Relaxed structures from a DFT study of Mo on La's site in La2O3 (P-3m1)

They can include metastable forms and reference structures, such as a clean host or a free molecule. Learned potentials proposed many of the starting structures, and made any amorphous part.

A periodic cell (La23MoO36, charge +3), relaxed in r2SCAN:
60
Lattice="7.8705 0 -6.1266 -3.9353 6.8161 -6.1266 3.9353 6.8161 6.1266" pbc="T T T"
O 5.889 5.812 -8.429
O 1.92 5.902 -8.41
O 3.955 9.113 -8.423
La 3.93 4.619 -7.664
La 5.902 7.922 -7.505
La 1.967 8.001 -7.451
O 5.686 3.803 -6.227
O 5.884 10.276 -6.155
O -0.014 6.927 -6.074
O 3.965 6.909 -6.133
O 2.027 10.111 -6.103
O 2.123 3.495 -6.044
O 7.793 6.705 -6.03
La 3.946 2.391 -4.668
La -2.02 5.638 -4.71
La 5.974 12.523 -4.674
La 5.909 5.684 -4.6
La 7.9 9.108 -4.579
O 6.567 1.557 -4.549
La 1.96 5.613 -4.503
La 0.082 8.971 -4.532
La 3.969 9.09 -4.519
Mo 8.107 2.425 -4.269
O -0.029 4.555 -3.987
O 3.993 11.378 -4.002
O 7.844 11.357 -3.954
O 7.885 4.235 -3.903
O 2.009 7.9 -3.863
O 5.925 7.966 -3.913
O -2.254 8.133 -3.927
O 3.963 4.595 -3.844
O 0.015 2.257 -2.258
O 9.795 5.686 -2.282
O 1.991 12.471 -2.299
O 3.994 2.261 -2.196
O -0.009 8.956 -2.173
O 7.93 9.088 -2.153
O 6.013 5.679 -2.095
O 3.977 9.129 -2.068
O 1.962 5.548 -1.972
La 1.923 1.068 -1.592
La 0.001 11.327 -1.576
La 3.957 11.422 -1.578
La -0.166 4.527 -1.522
La 4.069 4.581 -1.501
La 2.015 7.908 -1.453
La 9.898 7.942 -1.497
La 5.978 7.986 -1.499
La 7.96 4.571 -1.369
O 0.095 13.3 -0.198
O 3.934 6.789 0.011
O 8.06 6.849 0.045
O 1.925 10.289 0.003
O 1.117 2.935 0.316
La 5.917 5.687 1.473
La 1.979 5.763 1.473
La 3.962 9.111 1.468
O 3.874 4.447 1.977
O 1.994 7.939 2.114
O 5.966 7.971 2.079

A periodic cell (La23MoO36, charge +1, atomic moments summing to 1.8 μB), relaxed in r2SCAN:
60
Lattice="7.8705 0 -6.1266 -3.9353 6.8161 -6.1266 3.9353 6.8161 6.1266" pbc="T T T"
O 5.919 5.734 -8.37
O 1.932 5.846 -8.373
O 3.983 9.116 -8.34
La 3.929 4.579 -7.65
La 5.897 7.924 -7.579
La 2.033 8.028 -7.592
O 5.668 3.68 -6.222
O 2.064 10.177 -6.172
O 5.91 10.245 -6.178
O 2.049 3.497 -6.121
O -0.061 6.836 -6.053
O 3.957 6.885 -6.148
O 7.807 6.747 -6.049
La -1.992 5.649 -4.654
La 5.991 12.581 -4.653
La 4.023 2.348 -4.622
La 5.914 5.678 -4.602
La -0.023 9.011 -4.596
La 3.946 9.1 -4.568
La 7.884 9.089 -4.601
La 1.946 5.64 -4.542
Mo 8.096 2.405 -4.325
O 6.383 1.455 -4.201
O 7.856 4.33 -3.977
O -0.011 4.523 -3.951
O -2.183 8.026 -3.993
O 3.997 11.392 -4.001
O 7.849 11.353 -3.951
O 3.95 4.587 -3.859
O 1.974 7.921 -3.921
O 5.895 7.964 -3.93
O 9.805 5.67 -2.277
O 1.997 12.505 -2.253
O -0.009 2.24 -2.208
O -0.02 8.995 -2.219
O 7.903 9.072 -2.186
O 3.968 2.279 -2.132
O 5.986 5.696 -2.118
O 3.944 9.13 -2.126
O 1.956 5.602 -2.017
La 0.005 11.342 -1.569
La 3.962 11.422 -1.555
La 1.921 1.115 -1.496
La -0.1 4.486 -1.457
La 4.039 4.598 -1.487
La 1.987 7.937 -1.489
La 9.864 7.929 -1.501
La 5.934 7.999 -1.501
La 7.939 4.53 -1.435
O 0.019 13.328 -0.18
O 3.983 6.826 -0.039
O 1.923 10.243 -0.012
O 8.037 6.896 0.07
O 1.524 3.132 0.3
La 1.947 5.665 1.479
La 5.948 5.719 1.5
La 3.952 9.086 1.495
O 3.938 4.499 2.011
O 1.986 7.919 2.113
O 5.964 7.998 2.124

A periodic cell (La23MoO36, charge -1, atomic moments summing to 1.8 μB), relaxed in r2SCAN:
60
Lattice="7.8705 0 -6.1266 -3.9353 6.8161 -6.1266 3.9353 6.8161 6.1266" pbc="T T T"
O 3.963 9.105 -8.552
O 5.904 5.734 -8.361
O 1.967 5.716 -8.283
La 1.992 7.998 -7.756
La 3.943 4.554 -7.66
La 5.906 7.989 -7.677
O 5.651 3.65 -6.255
O 4.002 6.924 -6.172
O 5.85 10.145 -6.231
O 2.094 10.175 -6.174
O 1.929 3.442 -6.088
O -0.006 6.769 -6.071
O 7.845 6.834 -6.1
La -2 5.634 -4.654
La 3.926 2.337 -4.578
La 1.9 5.669 -4.59
La 5.864 5.682 -4.641
La 7.89 9.049 -4.595
La 0.066 9.09 -4.616
La 3.958 9.075 -4.629
La 5.95 12.553 -4.625
Mo 8.705 2.764 -4.303
O -2.013 7.932 -4.096
O 5.679 1.073 -3.965
O 7.828 4.54 -4.042
O 7.856 11.311 -3.961
O 3.998 11.355 -3.976
O -0.021 4.526 -3.906
O 3.895 4.6 -3.894
O 2.003 7.916 -3.939
O 5.914 7.945 -3.932
O 5.91 5.657 -2.172
O 9.826 5.752 -2.19
O 0.067 9.019 -2.212
O 3.95 9.086 -2.162
O 7.88 9.056 -2.153
O 2.021 12.493 -2.187
O -0.005 2.268 -2.119
O 1.928 5.638 -2.082
O 3.873 2.32 -2.046
La -0.018 11.344 -1.578
La 7.911 4.535 -1.527
La 3.954 4.59 -1.484
La 1.995 7.934 -1.492
La 5.924 7.94 -1.51
La 3.968 11.358 -1.527
La 1.908 1.092 -1.431
La -0.089 4.529 -1.431
La 9.861 7.974 -1.4
O 0.009 13.297 -0.162
O 7.838 6.784 -0.056
O 3.953 6.828 -0.015
O 1.983 10.189 0.02
O 1.871 3.38 0.166
La 6.002 5.723 1.517
La 3.943 9.102 1.542
La 2.029 5.708 1.551
O 4.052 4.578 2.084
O 1.99 7.973 2.21
O 5.909 7.973 2.206

A periodic cell (La23MoO36, charge -1, atomic moments summing to 3.5 μB), relaxed in r2SCAN:
60
Lattice="7.8705 0 -6.1266 -3.9353 6.8161 -6.1266 3.9353 6.8161 6.1266" pbc="T T T"
O 3.993 9.126 -8.456
O 1.979 5.708 -8.305
O 5.916 5.702 -8.33
La 2.016 7.983 -7.751
La 5.927 7.953 -7.67
La 3.947 4.542 -7.647
O 5.675 3.6 -6.241
O 3.992 6.901 -6.173
O 2.07 10.185 -6.154
O 5.887 10.154 -6.192
O 1.925 3.432 -6.103
O 0.038 6.744 -6.099
O 7.859 6.889 -6.129
La 0.07 9.076 -4.657
La 3.951 2.309 -4.574
La -1.981 5.642 -4.634
La 1.904 5.666 -4.594
La 5.852 5.671 -4.619
La 3.966 9.085 -4.635
La 7.876 9.06 -4.595
La 5.956 12.551 -4.623
Mo 8.575 2.695 -4.329
O -1.926 7.891 -4.091
O 5.779 1.107 -3.982
O 7.823 4.636 -4.024
O 2.002 7.927 -3.957
O 7.869 11.323 -3.955
O 3.983 11.369 -3.987
O -0.015 4.515 -3.902
O 3.887 4.573 -3.897
O 5.908 7.938 -3.932
O 9.821 5.701 -2.196
O 0.026 9.056 -2.248
O 3.946 9.096 -2.178
O 2.013 12.495 -2.192
O -0.001 2.257 -2.11
O 3.902 2.294 -2.065
O 1.92 5.663 -2.1
O 5.87 5.663 -2.142
O 7.869 9.055 -2.149
La -0.002 11.356 -1.558
La 3.907 4.567 -1.479
La 7.87 4.564 -1.518
La 5.905 7.948 -1.506
La 1.975 7.962 -1.514
La 3.972 11.369 -1.532
La 1.917 1.103 -1.42
La -0.063 4.508 -1.413
La 9.855 7.964 -1.413
O 0.008 13.345 -0.161
O 7.846 6.793 -0.043
O 3.92 6.854 0.007
O 1.975 10.183 0
O 1.929 3.413 0.097
La 2.001 5.737 1.523
La 5.964 5.71 1.52
La 3.945 9.093 1.542
O 3.991 4.561 2.094
O 1.984 7.976 2.227
O 5.913 7.964 2.204

A periodic cell (La23MoO36, charge -3, atomic moments summing to 1.9 μB), relaxed in r2SCAN:
60
Lattice="7.8705 0 -6.1266 -3.9353 6.8161 -6.1266 3.9353 6.8161 6.1266" pbc="T T T"
O 3.872 9.02 -8.503
O 1.978 5.662 -8.325
O 5.919 5.7 -8.296
La 5.913 8.018 -7.757
La 3.938 4.537 -7.663
La 1.97 7.94 -7.727
O 5.572 3.557 -6.23
O 5.854 10.147 -6.221
O 2.083 10.203 -6.176
O 0.051 6.665 -6.12
O 3.912 6.862 -6.141
La 5.83 5.685 -4.652
La 3.927 9.087 -4.665
La 3.925 2.311 -4.565
La -1.969 5.611 -4.63
La 1.892 5.691 -4.581
La 7.888 9.016 -4.626
La 0.013 9.182 -4.621
La 5.966 12.525 -4.647
Mo 8.76 2.782 -4.227
O 7.78 4.624 -4.101
O -1.9 7.848 -4.121
O 5.673 1.025 -3.969
O 5.889 7.946 -3.975
O 7.876 11.292 -3.969
O 3.989 11.362 -3.995
O -0.002 4.507 -3.856
O 3.874 4.582 -3.894
O 1.987 7.939 -3.947
O 5.899 5.664 -2.202
O 0.098 9.059 -2.172
O 3.948 9.094 -2.208
O 7.854 9.055 -2.197
O 2.025 12.527 -2.156
O -0.024 2.266 -2.086
O 1.925 5.683 -2.095
O 9.8 5.787 -2.136
O 3.9 2.282 -2.047
La 7.895 4.476 -1.629
La -0.042 11.371 -1.597
La 3.924 4.559 -1.47
La 1.999 7.947 -1.493
La 5.907 7.928 -1.53
La 3.955 11.367 -1.527
La -0.022 4.511 -1.356
La 9.823 8.002 -1.391
La 1.889 1.14 -1.334
O 0.006 13.275 -0.113
O 2.087 3.51 0.02
O 0.004 6.884 0.001
O 4.008 6.872 -0.038
O 7.784 6.884 -0.036
O 2.04 10.172 0.036
O 5.846 10.239 0.02
La 2.019 5.651 1.537
La 6.019 5.767 1.52
La 3.938 9.093 1.571
O 4.105 4.656 2.116
O 1.986 7.977 2.224
O 5.891 7.995 2.259

A periodic cell (La23MoO36, charge -2, atomic moments summing to 2.7 μB), relaxed in r2SCAN:
60
Lattice="7.8705 0 -6.1266 -3.9353 6.8161 -6.1266 3.9353 6.8161 6.1266" pbc="T T T"
O 3.913 9.069 -8.508
O 1.977 5.683 -8.313
O 5.912 5.708 -8.321
La 3.94 4.541 -7.661
La 1.983 7.961 -7.737
La 5.913 8.006 -7.736
O 5.622 3.6 -6.24
O 3.953 6.899 -6.169
O 2.082 10.187 -6.175
O 5.86 10.151 -6.23
O 1.918 3.43 -6.095
O 0.047 6.701 -6.116
O 7.863 6.883 -6.128
La 3.945 9.082 -4.656
La 3.928 2.32 -4.567
La -1.979 5.617 -4.641
La 1.895 5.675 -4.583
La 5.838 5.688 -4.641
La 7.887 9.034 -4.614
La 0.04 9.125 -4.615
La 5.954 12.538 -4.639
Mo 8.701 2.759 -4.267
O 7.79 4.638 -4.072
O -1.917 7.858 -4.127
O 5.686 1.052 -3.968
O 1.998 7.923 -3.95
O 5.901 7.949 -3.952
O 7.866 11.303 -3.968
O 3.988 11.359 -3.989
O -0.01 4.513 -3.872
O 3.881 4.584 -3.888
O 5.884 5.665 -2.171
O 9.813 5.777 -2.166
O 0.09 9.042 -2.203
O 3.95 9.091 -2.192
O 7.866 9.056 -2.173
O 2.019 12.505 -2.173
O -0.002 2.271 -2.079
O 1.927 5.655 -2.086
O 3.883 2.3 -2.047
La 7.894 4.516 -1.592
La -0.035 11.356 -1.592
La 3.929 4.569 -1.465
La 2 7.942 -1.496
La 5.911 7.939 -1.518
La 3.963 11.362 -1.528
La 1.909 1.103 -1.378
La -0.058 4.529 -1.385
La 9.842 7.99 -1.394
O 0.004 13.295 -0.145
O 7.814 6.829 -0.044
O 3.97 6.86 -0.018
O 2.015 10.169 0.025
O 2.002 3.452 0.109
La 6.004 5.741 1.518
La 2.009 5.687 1.552
La 3.943 9.095 1.562
O 4.066 4.614 2.096
O 1.99 7.98 2.223
O 5.901 7.98 2.239

A periodic cell (La23MoO36, atomic moments summing to 0.9 μB), relaxed in r2SCAN:
60
Lattice="7.8705 0 -6.1266 -3.9353 6.8161 -6.1266 3.9353 6.8161 6.1266" pbc="T T T"
O 3.944 9.094 -8.535
O 5.905 5.77 -8.408
O 1.968 5.725 -8.254
La 3.957 4.564 -7.658
La 1.967 8.001 -7.746
La 5.904 7.984 -7.635
O 5.685 3.694 -6.253
O 5.849 10.142 -6.235
O 1.94 3.441 -6.085
O 7.827 6.812 -6.087
O 4.063 6.909 -6.144
O 2.083 10.174 -6.147
O -0.032 6.818 -6.04
La -2.001 5.635 -4.679
La 3.925 2.347 -4.584
La 1.905 5.662 -4.593
La 5.87 5.689 -4.644
La 0.11 9.09 -4.649
La 3.975 9.07 -4.609
La 7.898 9.06 -4.582
La 5.949 12.564 -4.605
Mo 8.597 2.71 -4.301
O -2.069 8.051 -4.104
O 7.9 4.441 -4.038
O 4.006 11.349 -3.964
O 7.862 11.322 -3.958
O 5.672 1.082 -3.947
O -0.03 4.531 -3.934
O 3.906 4.609 -3.897
O 2.009 7.919 -3.946
O 5.93 7.946 -3.914
O 5.944 5.641 -2.184
O 9.824 5.718 -2.228
O 0.041 9.015 -2.243
O 2.02 12.491 -2.188
O -0.012 2.267 -2.145
O 1.927 5.64 -2.086
O 3.95 9.077 -2.143
O 7.897 9.057 -2.139
O 3.865 2.336 -2.038
La -0.007 11.342 -1.573
La 1.902 1.101 -1.451
La -0.099 4.529 -1.46
La 7.922 4.537 -1.47
La 3.966 4.606 -1.501
La 1.984 7.938 -1.507
La 5.941 7.936 -1.502
La 3.971 11.351 -1.524
La 9.87 7.952 -1.418
O 0.005 13.307 -0.165
O 7.858 6.742 -0.066
O 3.94 6.806 -0.007
O 1.959 10.22 0.022
O 1.789 3.346 0.202
La 2.058 5.732 1.514
La 6.003 5.715 1.528
La 3.95 9.102 1.525
O 4.03 4.561 2.074
O 1.993 7.962 2.194
O 5.916 7.972 2.191

A periodic cell (La23MoO36, atomic moments summing to 2.6 μB), relaxed in r2SCAN:
60
Lattice="7.8705 0 -6.1266 -3.9353 6.8161 -6.1266 3.9353 6.8161 6.1266" pbc="T T T"
O 4.023 9.148 -8.513
O 5.906 5.729 -8.372
O 1.966 5.735 -8.276
La 2.013 8.009 -7.755
La 3.948 4.554 -7.645
La 5.925 7.949 -7.627
O 5.703 3.645 -6.249
O 4.035 6.919 -6.174
O 2.085 10.168 -6.156
O 5.872 10.153 -6.212
O 1.94 3.442 -6.09
O -0.006 6.793 -6.059
O 7.836 6.847 -6.106
La -1.999 5.639 -4.656
La 0.103 9.04 -4.658
La 3.947 2.324 -4.58
La 1.909 5.651 -4.593
La 5.871 5.678 -4.623
La 3.977 9.078 -4.618
La 7.882 9.075 -4.586
La 5.949 12.57 -4.607
Mo 8.599 2.712 -4.305
O -2.025 7.958 -4.083
O 5.777 1.132 -3.971
O 7.851 4.536 -4.017
O 7.855 11.332 -3.951
O 3.992 11.364 -3.976
O -0.023 4.524 -3.926
O 3.905 4.588 -3.896
O 2.011 7.912 -3.947
O 5.922 7.944 -3.916
O 0.022 9.029 -2.259
O 9.823 5.699 -2.228
O 3.948 9.091 -2.154
O 2.005 12.479 -2.207
O 0 2.258 -2.139
O 1.929 5.638 -2.081
O 5.905 5.661 -2.149
O 7.885 9.061 -2.14
O 3.886 2.315 -2.047
La -0.006 11.343 -1.564
La 1.912 1.083 -1.458
La -0.095 4.517 -1.452
La 3.951 4.593 -1.493
La 7.896 4.577 -1.468
La 1.978 7.95 -1.511
La 5.925 7.954 -1.499
La 3.97 11.362 -1.53
La 9.869 7.956 -1.423
O 0.008 13.343 -0.174
O 3.917 6.829 0.007
O 7.869 6.764 -0.049
O 1.952 10.2 0.002
O 1.77 3.335 0.191
La 5.964 5.694 1.518
La 2.017 5.763 1.511
La 3.952 9.099 1.527
O 3.972 4.531 2.061
O 1.986 7.975 2.208
O 5.923 7.956 2.185

A periodic cell (La23MoO36, charge +2, atomic moments summing to 0.9 μB), relaxed in r2SCAN:
60
Lattice="7.8705 0 -6.1266 -3.9353 6.8161 -6.1266 3.9353 6.8161 6.1266" pbc="T T T"
O 5.901 5.77 -8.399
O 1.928 5.915 -8.439
O 3.939 9.09 -8.439
La 3.925 4.617 -7.659
La 5.881 7.914 -7.553
La 1.972 7.993 -7.401
O 5.654 3.837 -6.225
O 2.069 10.158 -6.151
O 0.031 6.87 -6.075
O 3.938 6.931 -6.148
O 5.854 10.27 -6.137
O 2.122 3.501 -6.042
O 7.795 6.736 -6.03
O 6.578 1.553 -4.712
La 3.936 2.39 -4.654
La -2.019 5.639 -4.673
La 5.968 12.506 -4.697
La 5.924 5.681 -4.599
La 7.892 9.079 -4.593
La 1.945 5.627 -4.492
La -0.003 9.005 -4.54
La 3.961 9.098 -4.528
Mo 8.094 2.402 -4.307
O -2.189 8.065 -3.957
O 7.841 11.341 -3.959
O 3.999 11.382 -3.982
O 7.875 4.303 -3.934
O -0.025 4.532 -3.946
O 1.982 7.923 -3.877
O 5.909 7.97 -3.901
O 3.957 4.598 -3.833
O 2.026 12.499 -2.272
O -0.012 2.244 -2.194
O 4.004 2.26 -2.183
O 9.809 5.67 -2.248
O -0.022 8.979 -2.176
O 7.923 9.08 -2.154
O 5.991 5.692 -2.1
O 3.967 9.135 -2.081
O 1.958 5.583 -1.99
La 0.034 11.34 -1.554
La 3.977 11.436 -1.563
La 1.924 1.102 -1.513
La -0.137 4.511 -1.454
La 4.056 4.58 -1.478
La 9.869 7.918 -1.472
La 5.952 7.983 -1.484
La 7.926 4.529 -1.426
La 2.001 7.927 -1.448
O 0.14 13.276 -0.2
O 3.973 6.804 -0.018
O 1.934 10.253 0.007
O 8.027 6.87 0.082
O 1.408 3.08 0.361
La 1.956 5.684 1.49
La 5.951 5.719 1.484
La 3.936 9.097 1.5
O 3.932 4.484 2.027
O 1.985 7.914 2.136
O 5.945 7.999 2.127

A periodic cell (La23MoO36, charge +4, atomic moments summing to 0.9 μB), relaxed in r2SCAN:
60
Lattice="7.8705 0 -6.1266 -3.9353 6.8161 -6.1266 3.9353 6.8161 6.1266" pbc="T T T"
O 3.933 9.094 -8.466
O 5.899 5.774 -8.415
O 1.926 5.899 -8.404
La 3.905 4.611 -7.681
La 5.889 7.907 -7.513
La 1.968 7.992 -7.408
O 5.671 3.77 -6.251
O 2.129 3.505 -6.069
O -0.017 6.924 -6.071
O 3.974 6.918 -6.134
O 2.028 10.138 -6.11
O 5.858 10.276 -6.15
O 7.783 6.724 -6.037
O 6.634 1.57 -4.704
La 3.942 2.386 -4.675
La -1.991 5.614 -4.684
La 5.929 12.503 -4.669
La 5.914 5.718 -4.591
La 7.887 9.107 -4.59
La 1.979 5.615 -4.508
La 0.069 8.977 -4.533
La 3.96 9.103 -4.502
Mo 8.137 2.429 -4.282
O -0.014 4.545 -3.979
O 3.976 11.385 -3.96
O 7.836 11.371 -3.959
O 7.872 4.236 -3.932
O 3.981 4.59 -3.86
O 1.995 7.908 -3.868
O 5.912 7.973 -3.904
O -2.248 8.099 -3.935
O 9.802 5.677 -2.278
O 1.967 12.497 -2.253
O 0.013 2.245 -2.233
O 4.022 2.251 -2.213
O -0.027 8.978 -2.163
O 7.923 9.096 -2.164
O 6.016 5.69 -2.11
O 1.973 5.556 -1.984
O 3.963 9.128 -2.049
La 1.962 1.103 -1.599
La -0.006 11.304 -1.577
La -0.125 4.523 -1.523
La 4.082 4.579 -1.512
La 2.008 7.907 -1.454
La 9.866 7.941 -1.519
La 5.967 7.993 -1.488
La 3.945 11.425 -1.547
La 7.951 4.566 -1.39
O 0.062 13.304 -0.189
O 3.935 6.772 0.035
O 8.053 6.834 0.05
O 1.91 10.289 0.016
O 1.216 2.966 0.341
La 5.91 5.696 1.496
La 1.985 5.756 1.475
La 3.953 9.094 1.481
O 3.889 4.45 2.034
O 1.982 7.938 2.113
O 5.972 7.989 2.089

A periodic cell (La23MoO36, charge +3), relaxed in r2SCAN:
60
Lattice="7.8705 0 -6.1266 -3.9353 6.8161 -6.1266 3.9353 6.8161 6.1266" pbc="T T T"
O 5.339 8.231 -9.984
O 5.923 5.697 -8.41
O 1.855 5.808 -8.287
La 3.835 4.655 -7.702
La 5.841 7.84 -7.527
La 1.897 8.065 -7.526
O 3.934 9.088 -7.188
O 2.126 3.433 -6.162
O 4.142 6.474 -6.063
O 7.826 6.491 -6.115
O -0.259 7.015 -6.113
O 6.095 10.575 -6.059
O 7.847 0.647 -6.021
O 6.477 3.1 -6.022
Mo 7.872 2.271 -4.869
La 3.99 2.236 -4.669
La 2.086 5.581 -4.652
La -1.968 5.746 -4.669
La 7.898 9.239 -4.655
La 6.012 5.643 -4.61
La -0.082 9.007 -4.608
La 3.936 9.087 -4.641
La 5.875 12.608 -4.605
O -0.007 4.594 -4.146
O 4.08 4.483 -3.978
O 1.982 7.906 -4.023
O 5.937 7.983 -4.022
O 3.89 11.37 -4.023
O 7.848 11.515 -3.977
O 6.428 1.488 -3.857
O 7.915 3.913 -3.859
O 0.001 2.273 -2.461
O 3.938 2.246 -2.285
O 9.812 5.692 -2.285
O 2.018 5.571 -2.217
O 6.073 5.717 -2.164
O -0.051 8.924 -2.163
O 7.939 9.182 -2.218
O 1.851 12.504 -2.217
O 3.936 9.089 -2.094
La 1.927 1.168 -1.65
La -0.01 4.492 -1.648
La 4.087 4.575 -1.578
La 1.994 7.842 -1.563
La 5.983 8.027 -1.559
La 9.89 7.972 -1.649
La -0.05 11.217 -1.576
La 3.834 11.393 -1.563
La 8 4.548 -1.398
O 3.88 6.668 -0.037
O 8.172 6.938 0.011
O 1.87 10.35 -0.037
O 1.417 3.062 0.104
O 5.502 3.4 0.065
La 3.937 9.09 1.346
La 5.762 5.627 1.473
La 1.907 5.651 1.458
O 1.932 7.924 1.98
O 5.946 7.933 1.979
O 3.812 4.449 2.15

A periodic cell (La23MoO36, charge +3), relaxed in r2SCAN:
60
Lattice="7.8705 0 -6.1266 -3.9353 6.8161 -6.1266 3.9353 6.8161 6.1266" pbc="T T T"
O 5.276 8.223 -10.083
O 5.93 5.735 -8.404
O 1.919 5.821 -8.291
La 3.876 4.656 -7.689
La 5.853 7.898 -7.559
La 1.898 8.07 -7.52
O 3.929 9.126 -7.284
O 2.139 3.426 -6.151
O 7.838 6.509 -6.08
O -0.215 7.012 -6.129
O 6.133 10.514 -6.064
O 6.551 3.083 -6.004
O 4.16 6.557 -6.027
La 3.96 2.222 -4.676
Mo 7.874 2.504 -4.728
La 2.084 5.602 -4.657
La -1.988 5.717 -4.725
La 3.971 9.077 -4.667
La 5.99 5.749 -4.604
La -0.058 9.03 -4.603
La 7.933 9.235 -4.643
La 5.992 12.598 -4.641
O 0.02 4.6 -4.136
O 3.949 11.35 -4.105
O 6.489 1.463 -3.959
O 4.095 4.483 -4.009
O 1.994 7.928 -4.041
O 5.964 8.014 -3.986
O 7.883 11.456 -3.918
O 7.875 4.004 -3.769
O 0.034 2.28 -2.419
O 3.944 2.234 -2.3
O 9.733 5.659 -2.338
O 1.966 12.463 -2.31
O 2.026 5.592 -2.224
O 6.061 5.732 -2.15
O -0.051 8.923 -2.2
O 7.981 9.177 -2.167
O 3.96 9.089 -2.124
La -0.007 4.522 -1.68
La 1.91 1.083 -1.636
La 4.093 4.575 -1.61
La 1.997 7.885 -1.593
La 9.946 7.902 -1.621
La -0.035 11.338 -1.558
La 3.897 11.386 -1.624
La 6.017 8.043 -1.543
La 7.984 4.617 -1.273
O 5.512 3.409 0.043
O 3.853 6.686 -0.03
O 8.17 6.91 0.008
O 1.902 10.361 -0.018
O 1.362 3.065 0.149
La 5.801 5.618 1.447
La 1.963 5.724 1.419
La 3.953 9.113 1.361
O 1.979 7.941 2.013
O 5.941 7.925 1.978
O 3.83 4.48 2.123
O 3.918 6.715 5.891

A periodic cell (La23MoO36, charge +1, atomic moments summing to 1.8 μB), relaxed in r2SCAN:
60
Lattice="7.8705 0 -6.1266 -3.9353 6.8161 -6.1266 3.9353 6.8161 6.1266" pbc="T T T"
O 5.92 5.765 -8.396
O 1.93 5.77 -8.311
O 3.938 9.088 -8.239
La 3.944 4.546 -7.642
La 5.914 7.912 -7.525
La 1.929 7.963 -7.527
O 5.714 3.611 -6.255
O 7.778 13.368 -6.247
O 2.023 3.42 -6.116
O 7.806 6.734 -6.085
O 3.991 6.824 -6.119
O -0.04 6.913 -6.085
O 1.952 10.173 -6.124
O 5.867 10.271 -6.118
La 3.945 2.325 -4.671
La -2.016 5.661 -4.672
La 5.903 5.639 -4.624
La 1.947 5.676 -4.587
La -0.032 9.108 -4.625
La 3.937 9.09 -4.587
La 7.889 9.067 -4.591
La 5.943 12.509 -4.623
O 6.204 1.33 -4.054
Mo 7.869 2.271 -4.109
O 7.888 4.182 -4.063
O -2.29 8.114 -4.06
O -0.035 4.54 -3.984
O 5.898 7.938 -3.954
O 1.962 7.963 -3.954
O 3.947 11.362 -3.954
O 3.924 4.561 -3.946
O 7.87 11.338 -3.942
O 4.001 2.216 -2.27
O 9.757 5.655 -2.272
O 0.005 2.275 -2.162
O 1.925 5.691 -2.176
O 6.006 5.672 -2.189
O -0.058 9.011 -2.185
O 7.881 9.043 -2.179
O 2.001 12.527 -2.176
O 3.936 9.086 -2.138
La 1.986 1.184 -1.496
La -0.051 4.532 -1.488
La 3.946 4.535 -1.518
La 1.955 7.942 -1.522
La 5.916 7.947 -1.517
La 9.879 7.92 -1.493
La -0.015 11.371 -1.512
La 3.937 11.372 -1.528
La 7.902 4.574 -1.399
O 2.254 3.467 -0.126
O 3.922 6.759 0.012
O 7.979 6.798 0.042
O 1.928 10.263 0.005
La 2.003 5.648 1.455
La 5.909 5.703 1.536
La 3.939 9.084 1.492
O 1.99 7.923 2.142
O 5.921 7.984 2.141
O 3.954 4.545 2.184

A periodic cell (La23MoO36, charge -3, atomic moments summing to 1.9 μB), relaxed in r2SCAN:
60
Lattice="7.8705 0 -6.1266 -3.9353 6.8161 -6.1266 3.9353 6.8161 6.1266" pbc="T T T"
O 1.872 5.746 -8.304
O 5.984 5.827 -8.291
La 2.076 8.058 -7.754
La 3.953 4.616 -7.615
La 5.841 8.034 -7.644
O 3.964 9.194 -6.971
O 5.702 3.667 -6.254
O 1.903 3.446 -6.126
O 3.967 6.54 -6.032
O -0.254 6.893 -5.974
O 6.289 10.351 -5.994
La 5.876 5.581 -4.663
La -0.063 9.182 -4.651
La 3.85 2.306 -4.648
La 1.911 5.707 -4.65
La 3.957 9.061 -4.645
La 7.902 9.091 -4.574
La 5.998 12.431 -4.626
O 5.901 1.164 -4.532
La -2.045 5.89 -4.543
Mo 7.595 2.13 -4.125
O 8.028 4.219 -3.97
O 3.836 4.523 -3.963
O -0.079 4.552 -3.96
O 5.917 7.939 -4.006
O 1.956 8.001 -4.046
O 3.956 11.332 -4.024
O -2.188 8.368 -3.924
O 7.947 11.335 -3.855
O 3.944 2.167 -2.265
O 1.892 5.739 -2.256
O 5.923 5.708 -2.29
O -0.002 9.025 -2.194
O 2.04 12.523 -2.215
O -0.048 2.279 -2.106
O 9.767 5.72 -2.082
O 3.927 9.096 -2.145
O 7.873 9.058 -2.102
La 3.902 4.534 -1.56
La 1.941 1.168 -1.469
La 0.005 4.536 -1.457
La 7.8 4.567 -1.529
La 5.901 7.929 -1.534
La 1.956 7.952 -1.536
La 0.033 11.357 -1.476
La 3.915 11.36 -1.537
La 9.847 7.976 -1.349
O 2.213 3.563 -0.222
O 0.114 13.327 -0.106
O 5.567 3.649 0.039
O 3.918 6.827 -0.041
O 7.66 6.798 -0.049
O 1.959 10.131 -0.049
O 0.079 6.693 0.102
La 5.88 5.694 1.494
La 3.865 9.121 1.536
La 1.94 5.643 1.568
O 1.986 7.93 2.248
O 5.821 8.004 2.169
O 3.902 4.603 2.259
